Relaxed structures: Ba2TiNbO6

One point defect at a time was put into Ba2TiNbO6: Ba vacancy; Ti interstitial. The perfect cell has 30 atoms. Its lattice was held, and the atoms relaxed.

A neutral Ba vacancy in Ba2TiNbO6 (P4/mmm), 30-atom cell, relaxed in PBE (VASP):
29
Lattice="-4.0751 -4.0751 0 0 0 -8.1434 8.1501 -4.0751 0" pbc="T T T"
O 4.075 -6.085 -8.095
O -2.008 -4.082 -8.115
O 6.082 -4.078 -8.095
O 0.003 -2.071 -8.115
Nb 2.005 -2.009 -8.142
O 2.053 -2.057 -6.157
O 2.042 -6.121 -6.108
Ba -0.006 -4.073 -6.051
Ba 4.043 -4.046 -6.062
O -2.021 -2.058 -6.091
Ba 4.053 -8.132 -6.013
O 0.094 -6.148 -4.059
Ti 1.977 -6.056 -4.092
O 4.142 -6.099 -4.118
Ti 6 -6.003 -4.109
O -1.975 -4.157 -4.112
O 2.069 -4.173 -4.059
O 6.095 -4.146 -4.118
O 0.078 -2.103 -4.112
Ti 1.897 -1.901 -3.979
Ba 4.089 -4.093 -2.122
Ba -0.047 -4.032 -2.114
O 2.023 -6.101 -2.002
O 6.108 -6.112 -1.992
O 2.081 -2.084 -2.039
Nb 2.073 -6.151 -0.067
Nb 6.109 -6.113 -0.1
O 2.037 -4.08 -0.016
O 4.077 -2.041 -0.016

A neutral Ti interstitial in Ba2TiNbO6 (P4/mmm), 30-atom cell, relaxed in PBE (VASP):
31
Lattice="-4.0751 -4.0751 0 0 0 -8.1434 8.1501 -4.0751 0" pbc="T T T"
O -0.005 -6.065 -8.08
Nb 2.082 -6.099 -8.065
Nb 6.068 -6.126 -8.065
O -2.069 -4.1 -8.06
O 2.069 -4.05 -8.06
O 6.113 -4.075 -8.088
O 0.005 -2.085 -8.08
Nb 2.038 -2.038 -8.049
O 4.075 -6.113 -7.883
O 2.036 -6.106 -6.004
Ba 0 -4.075 -5.985
Ba 8.118 -4.104 -5.966
Ba 4.107 -4.046 -5.966
O -2.036 -2.044 -6.004
O 2.038 -2.038 -6.041
Ti 2.07 -6.071 -4.058
Ti -2.07 -2.079 -4.058
Ti 2.038 -2.038 -4.074
O 4.075 -6.113 -3.963
O 0.006 -6.034 -4.031
O -2.093 -4.105 -4.034
O 6.113 -4.075 -3.987
O 2.093 -4.045 -4.034
O -0.006 -2.116 -4.031
Ba 0 -4.075 -2.067
Ba 4.101 -3.597 -2.1
Ba -0.026 -0.478 -2.1
O 2.032 -6.026 -2.02
O -2.032 -2.124 -2.02
O 2.038 -2.038 -1.992
Ti 4.075 -6.113 -1.831
